Relaxed structures: ScCuO2

In ScCuO2, one Cu atom in 13 was replaced by B or Rh. All runs used one cell of 52 atoms, in which the atoms and the lattice relaxed.

B substituting for Cu in ScCuO2 (R-3m), 1 in 13, relaxed in r2SCAN:
{"group": "R-3", "cell": {"a": 11.688, "c": 16.825}, "sites": [["B", "3a", 0, 0, 0], ["Cu", "18f", 0.0178, 0.587, 0.6665], ["Cu", "18f", 0.0475, 0.1687, 0.3304], ["O", "6c", 0, 0, 0.0767], ["O", "18f", 0.0226, 0.59, 0.7738], ["O", "18f", 0.0237, 0.5897, 0.5589], ["O", "18f", 0.049, 0.1719, 0.221], ["O", "18f", 0.0497, 0.1787, 0.439], ["Sc", "3b", 0, 0, 0.5], ["Sc", "18f", 0.0272, 0.5875, 0.1663], ["Sc", "18f", 0.0521, 0.187, 0.8336]]}

B substituting for Cu in ScCuO2 (R-3m), 1 in 13, relaxed in PBEsol:
{"group": "R-3", "cell": {"a": 11.626, "c": 16.743}, "sites": [["B", "3a", 0, 0, 0], ["Cu", "18f", 0.0156, 0.4298, 0.6665], ["Cu", "18f", 0.0465, 0.8806, 0.3307], ["O", "6c", 0, 0, 0.0775], ["O", "18f", 0.023, 0.4328, 0.7738], ["O", "18f", 0.0243, 0.4344, 0.559], ["O", "18f", 0.049, 0.8769, 0.2213], ["O", "18f", 0.0494, 0.8706, 0.4391], ["Sc", "3b", 0, 0, 0.5], ["Sc", "18f", 0.0272, 0.4398, 0.1659], ["Sc", "18f", 0.0521, 0.8651, 0.8329]]}

B substituting for Cu in ScCuO2 (R-3m), 1 in 13, relaxed in r2SCAN+D3(BJ)-ATM:
{"group": "R-3", "cell": {"a": 11.643, "c": 16.812}, "sites": [["B", "3a", 0, 0, 0], ["Cu", "18f", 0.0174, 0.587, 0.6665], ["Cu", "18f", 0.0479, 0.1692, 0.3304], ["O", "6c", 0, 0, 0.0768], ["O", "18f", 0.0226, 0.59, 0.7737], ["O", "18f", 0.0236, 0.5897, 0.559], ["O", "18f", 0.0491, 0.172, 0.2211], ["O", "18f", 0.0497, 0.1787, 0.4389], ["Sc", "3b", 0, 0, 0.5], ["Sc", "18f", 0.0272, 0.5875, 0.1663], ["Sc", "18f", 0.0522, 0.1868, 0.8337]]}

Rh substituting for Cu in ScCuO2 (R-3m), 1 in 13, spin-polarized, relaxed in r2SCAN:
{"group": "R-3", "cell": {"a": 11.564, "c": 17.125}, "sites": [["Cu", "18f", 0.0504, 0.8694, 0.3357], ["Cu", "18f", 0.0538, 0.4564, 0.6675], ["O", "6c", 0, 0, 0.1179], ["O", "18f", 0.0299, 0.4389, 0.7744], ["O", "18f", 0.0315, 0.4398, 0.5606], ["O", "18f", 0.0509, 0.8709, 0.4414], ["O", "18f", 0.052, 0.869, 0.2302], ["Rh", "3a", 0, 0, 0], ["Sc", "3b", 0, 0, 0.5], ["Sc", "18f", 0.0248, 0.4345, 0.1656], ["Sc", "18f", 0.0513, 0.872, 0.8289]]}

Rh substituting for Cu in ScCuO2 (R-3m), 1 in 13, spin-polarized, relaxed in PBEsol (doubtful):
{"group": "R-3", "cell": {"a": 11.527, "c": 17.002}, "sites": [["Cu", "18f", 0.0494, 0.8709, 0.3352], ["Cu", "18f", 0.055, 0.4574, 0.6674], ["O", "6c", 0, 0, 0.1148], ["O", "18f", 0.0291, 0.4381, 0.7746], ["O", "18f", 0.0305, 0.4393, 0.5603], ["O", "18f", 0.0508, 0.8709, 0.4412], ["O", "18f", 0.0516, 0.8699, 0.2293], ["Rh", "3a", 0, 0, 0], ["Sc", "3b", 0, 0, 0.5], ["Sc", "18f", 0.025, 0.435, 0.1659], ["Sc", "18f", 0.0514, 0.8708, 0.8288]]}

Rh substituting for Cu in ScCuO2 (R-3m), 1 in 13, spin-polarized, relaxed in r2SCAN+D3(BJ)-ATM:
{"group": "R-3", "cell": {"a": 11.526, "c": 17.107}, "sites": [["Cu", "18f", 0.0504, 0.181, 0.3357], ["Cu", "18f", 0.0539, 0.5974, 0.6675], ["O", "6c", 0, 0, 0.1178], ["O", "18f", 0.0299, 0.5911, 0.7743], ["O", "18f", 0.0315, 0.5917, 0.5607], ["O", "18f", 0.0509, 0.1801, 0.4413], ["O", "18f", 0.052, 0.1831, 0.2303], ["Rh", "3a", 0, 0, 0], ["Sc", "3b", 0, 0, 0.5], ["Sc", "18f", 0.0248, 0.5903, 0.1656], ["Sc", "18f", 0.0513, 0.1794, 0.8288]]}
